Relaxed structures: FeCoPt2

In FeCoPt2, one Fe atom in 8 was replaced by Ni or Ru. All runs used one cell of 32 atoms, in which the atoms and the lattice relaxed.

FeCoPt2 (Cmmm), spin-polarized, relaxed in r2SCAN:
{"group": "Cmmm", "cell": {"a": 5.423, "b": 7.44, "c": 2.709}, "sites": [["Co", "2b", 0, 0.5, 0], ["Fe", "2a", 0, 0, 0], ["Pt", "4f", 0.25, 0.25, 0.5]]}

FeCoPt2 (Cmmm), spin-polarized, relaxed in PBEsol:
{"group": "Cmmm", "cell": {"a": 5.348, "b": 7.386, "c": 2.678}, "sites": [["Co", "2b", 0, 0.5, 0], ["Fe", "2a", 0, 0, 0], ["Pt", "4f", 0.25, 0.25, 0.5]]}

Ni substituting for Fe in FeCoPt2 (Cmmm), 1 in 8, spin-polarized, relaxed in r2SCAN:
{"group": "Fmmm", "cell": {"a": 10.829, "b": 10.843, "c": 14.847}, "sites": [["Co", "8d", 0.25, 0, 0.25], ["Co", "8e", 0.25, 0.25, 0], ["Co", "8h", 0, 0.2488, 0.5], ["Co", "8i", 0, 0, 0.2509], ["Fe", "4b", 0, 0, 0.5], ["Fe", "8c", 0, 0.25, 0.25], ["Fe", "8f", 0.25, 0.25, 0.25], ["Fe", "8g", 0.2446, 0, 0], ["Ni", "4a", 0, 0, 0], ["Pt", "32p", 0.1244, 0.1247, 0.1251], ["Pt", "32p", 0.1252, 0.1247, 0.3754]]}

Ni substituting for Fe in FeCoPt2 (Cmmm), 1 in 8, spin-polarized, relaxed in PBEsol:
{"group": "Fmmm", "cell": {"a": 10.702, "b": 10.712, "c": 14.721}, "sites": [["Co", "8c", 0, 0.25, 0.25], ["Co", "8e", 0.25, 0.25, 0], ["Co", "8g", 0.2498, 0, 0.5], ["Co", "8i", 0, 0, 0.2499], ["Fe", "4b", 0, 0, 0.5], ["Fe", "8d", 0.25, 0, 0.25], ["Fe", "8f", 0.25, 0.25, 0.25], ["Fe", "8h", 0, 0.2481, 0], ["Ni", "4a", 0, 0, 0], ["Pt", "32p", 0.1248, 0.1251, 0.3754], ["Pt", "32p", 0.1251, 0.1246, 0.1251]]}

Ru substituting for Fe in FeCoPt2 (Cmmm), 1 in 8, spin-polarized, relaxed in r2SCAN:
{"group": "Fmmm", "cell": {"a": 10.833, "b": 10.84, "c": 14.978}, "sites": [["Co", "8d", 0.25, 0, 0.25], ["Co", "8e", 0.25, 0.25, 0], ["Co", "8h", 0, 0.2452, 0], ["Co", "8i", 0, 0, 0.2527], ["Fe", "4b", 0, 0, 0.5], ["Fe", "8c", 0, 0.25, 0.25], ["Fe", "8f", 0.25, 0.25, 0.25], ["Fe", "8g", 0.2431, 0, 0], ["Pt", "32p", 0.1251, 0.1255, 0.1286], ["Pt", "32p", 0.1252, 0.1249, 0.3771], ["Ru", "4a", 0, 0, 0]]}

Ru substituting for Fe in FeCoPt2 (Cmmm), 1 in 8, spin-polarized, relaxed in PBEsol:
{"group": "Fmmm", "cell": {"a": 10.683, "b": 10.694, "c": 14.86}, "sites": [["Co", "8c", 0, 0.25, 0.25], ["Co", "8e", 0.25, 0.25, 0], ["Co", "8g", 0.2488, 0, 0], ["Co", "8i", 0, 0, 0.2513], ["Fe", "4b", 0, 0, 0.5], ["Fe", "8d", 0.25, 0, 0.25], ["Fe", "8f", 0.25, 0.25, 0.25], ["Fe", "8h", 0, 0.2485, 0], ["Pt", "32p", 0.1248, 0.125, 0.3754], ["Pt", "32p", 0.1255, 0.1253, 0.1266], ["Ru", "4a", 0, 0, 0]]}
